Relaxed structures: Sc2Co3Al

The outermost plane of Co on both faces of a (10-10) film of Sc2Co3Al was replaced by Fe, Ni or Ir. The film has 24 atoms in its cell. They relaxed, at the in-plane lattice that an earlier step gave it.

A (10-10) film of Sc2Co3Al, about 9 Å thick (on the ordered crystal's own axes), spin-polarized, relaxed in PBEsol:
24
Lattice="5.0075 0 0 0 7.5476 0 0 0 20.374" pbc="T T F"
Sc 0 0.344 6.54
Sc 0 3.43 6.54
Co 2.504 1.887 6.608
Co 1.112 5.661 7.541
Co 3.896 5.661 7.541
Al 2.504 3.804 7.968
Al 2.504 7.518 7.968
Co 1.176 1.887 8.641
Co 3.832 1.887 8.641
Sc 0 4.231 9.505
Sc 0 7.09 9.505
Co 2.504 5.661 9.603
Co 0 1.887 10.771
Sc 2.504 0.458 10.869
Sc 2.504 3.316 10.869
Co 1.328 5.661 11.733
Co 3.679 5.661 11.733
Al 0 0.03 12.406
Al 0 3.744 12.406
Co 1.392 1.887 12.833
Co 3.616 1.887 12.833
Sc 2.504 4.118 13.834
Co 0 5.661 13.766
Sc 2.504 7.203 13.834

A (10-10) film of Sc2Co3Al, about 9 Å thick (on the ordered crystal's own axes), spin-polarized, relaxed in r2SCAN (doubtful):
24
Lattice="5.0075 0 0 0 7.5476 0 0 0 20.374" pbc="T T F"
Sc 0 0.336 6.411
Sc 0 3.438 6.411
Co 2.504 1.887 6.526
Co 1.092 5.661 7.496
Co 3.915 5.661 7.496
Al 2.504 3.828 7.897
Al 2.504 7.494 7.897
Co 1.168 1.887 8.609
Co 3.84 1.887 8.609
Sc 0 4.241 9.48
Sc 0 7.08 9.48
Co 2.504 5.661 9.636
Co 0 1.887 10.738
Sc 2.504 0.468 10.894
Sc 2.504 3.306 10.894
Co 1.336 5.661 11.765
Co 3.671 5.661 11.765
Al 0 0.054 12.477
Al 0 3.72 12.477
Co 1.411 1.887 12.878
Co 3.596 1.887 12.878
Co 0 5.661 13.848
Sc 2.504 4.11 13.963
Sc 2.504 7.211 13.963

A (10-10) film of Sc2Co3Al, about 9 Å thick (on the ordered crystal's own axes), with Fe for the outermost Co, spin-polarized, relaxed in PBEsol:
24
Lattice="5.0075 0 0 0 7.5476 0 0 0 20.295" pbc="T T F"
Sc 0 0.306 6.494
Sc 0 3.468 6.494
Fe 2.504 1.887 6.597
Co 1.106 5.661 7.508
Co 3.901 5.661 7.508
Al 2.504 3.853 7.964
Al 2.504 7.468 7.964
Co 1.177 1.887 8.524
Co 3.831 1.887 8.524
Sc 0 4.242 9.474
Sc 0 7.079 9.474
Co 2.504 5.661 9.625
Co 0 1.887 10.67
Sc 2.504 0.468 10.821
Sc 2.504 3.306 10.821
Co 1.327 5.661 11.77
Co 3.68 5.661 11.77
Al 0 0.079 12.331
Al 0 3.694 12.331
Co 1.397 1.887 12.787
Co 3.61 1.887 12.787
Fe 0 5.661 13.698
Sc 2.504 4.08 13.801
Sc 2.504 7.242 13.801

A (10-10) film of Sc2Co3Al, about 9 Å thick (on the ordered crystal's own axes), with Fe for the outermost Co, spin-polarized, relaxed in r2SCAN (doubtful):
24
Lattice="5.0075 0 0 0 7.5476 0 0 0 20.295" pbc="T T F"
Sc 0 0.333 6.367
Sc 0 3.441 6.367
Fe 2.504 1.887 6.49
Co 1.107 5.661 7.44
Co 3.901 5.661 7.44
Al 2.504 3.812 7.907
Al 2.504 7.51 7.907
Co 1.155 1.887 8.55
Co 3.852 1.887 8.55
Sc 0 4.243 9.445
Sc 0 7.078 9.445
Co 2.504 5.661 9.577
Co 0 1.887 10.718
Sc 2.504 0.469 10.85
Sc 2.504 3.304 10.85
Co 1.349 5.661 11.745
Co 3.659 5.661 11.745
Al 0 0.038 12.388
Al 0 3.736 12.388
Co 1.397 1.887 12.855
Co 3.61 1.887 12.855
Fe 0 5.661 13.805
Sc 2.504 4.106 13.928
Sc 2.504 7.215 13.928

A (10-10) film of Sc2Co3Al, about 9 Å thick (on the ordered crystal's own axes), with Ni for the outermost Co, spin-polarized, relaxed in PBEsol:
24
Lattice="5.0075 0 0 0 7.5476 0 0 0 20.295" pbc="T T F"
Sc 0 0.348 6.525
Ni 2.504 1.887 6.525
Sc 0 3.426 6.525
Co 1.121 5.661 7.51
Co 3.887 5.661 7.51
Al 2.504 3.783 7.935
Al 2.504 7.538 7.935
Co 1.18 1.887 8.635
Co 3.827 1.887 8.635
Sc 0 4.234 9.466
Sc 0 7.088 9.466
Co 2.504 5.661 9.57
Co 0 1.887 10.725
Sc 2.504 0.46 10.829
Sc 2.504 3.314 10.829
Co 1.324 5.661 11.66
Co 3.684 5.661 11.66
Al 0 0.009 12.36
Al 0 3.764 12.36
Co 1.383 1.887 12.785
Co 3.625 1.887 12.785
Sc 2.504 4.122 13.77
Ni 0 5.661 13.77
Sc 2.504 7.199 13.77

A (10-10) film of Sc2Co3Al, about 9 Å thick (on the ordered crystal's own axes), with Ni for the outermost Co, spin-polarized, relaxed in r2SCAN (doubtful):
24
Lattice="5.0075 0 0 0 7.5476 0 0 0 20.295" pbc="T T F"
Sc 0 0.348 6.386
Ni 2.504 1.887 6.421
Sc 0 3.426 6.386
Co 1.112 5.661 7.456
Co 3.896 5.661 7.456
Al 2.504 0.035 7.835
Al 2.504 3.739 7.835
Co 1.141 1.887 8.624
Co 3.866 1.887 8.624
Sc 0 4.224 9.428
Sc 0 7.097 9.428
Co 2.504 5.661 9.497
Co 0 1.887 10.798
Sc 2.504 0.45 10.867
Sc 2.504 3.323 10.867
Co 1.363 5.661 11.671
Co 3.645 5.661 11.671
Al 0 3.809 12.46
Al 0 7.513 12.46
Co 1.392 1.887 12.839
Co 3.616 1.887 12.839
Sc 2.504 4.122 13.909
Ni 0 5.661 13.874
Sc 2.504 7.2 13.909

A (10-10) film of Sc2Co3Al, about 9 Å thick (on the ordered crystal's own axes), with Ir for the outermost Co, spin-polarized, relaxed in PBEsol:
24
Lattice="5.0075 0 0 0 7.5476 0 0 0 20.295" pbc="T T F"
Ir 2.504 1.887 6.382
Sc 0 0.379 6.471
Sc 0 3.395 6.471
Co 1.109 5.661 7.503
Co 3.898 5.661 7.503
Al 2.504 3.783 7.915
Al 2.504 7.539 7.915
Co 1.187 1.887 8.681
Co 3.821 1.887 8.681
Sc 0 4.229 9.453
Co 2.504 5.661 9.542
Sc 0 7.093 9.453
Sc 2.504 0.455 10.842
Co 0 1.887 10.753
Sc 2.504 3.319 10.842
Co 1.317 5.661 11.614
Co 3.691 5.661 11.614
Al 0 0.009 12.38
Al 0 3.765 12.38
Co 1.394 1.887 12.792
Co 3.613 1.887 12.792
Sc 2.504 4.153 13.824
Sc 2.504 7.168 13.824
Ir 0 5.661 13.913

A (10-10) film of Sc2Co3Al, about 9 Å thick (on the ordered crystal's own axes), with Ir for the outermost Co, spin-polarized, relaxed in r2SCAN (doubtful):
24
Lattice="5.0075 0 0 0 7.5476 0 0 0 20.295" pbc="T T F"
Sc 0 0.375 6.308
Ir 2.504 1.887 6.268
Sc 0 3.398 6.308
Co 1.106 5.661 7.469
Co 3.902 5.661 7.469
Al 2.504 0.043 7.815
Al 2.504 3.731 7.815
Co 1.152 1.887 8.662
Co 3.855 1.887 8.662
Sc 0 4.207 9.404
Co 2.504 5.661 9.446
Sc 0 7.114 9.404
Co 0 1.887 10.849
Sc 2.504 0.433 10.891
Sc 2.504 3.341 10.891
Co 1.352 5.661 11.633
Co 3.656 5.661 11.633
Al 0 3.816 12.48
Al 0 7.505 12.48
Co 1.398 1.887 12.826
Co 3.61 1.887 12.826
Sc 2.504 4.149 13.987
Ir 0 5.661 14.027
Sc 2.504 7.172 13.987
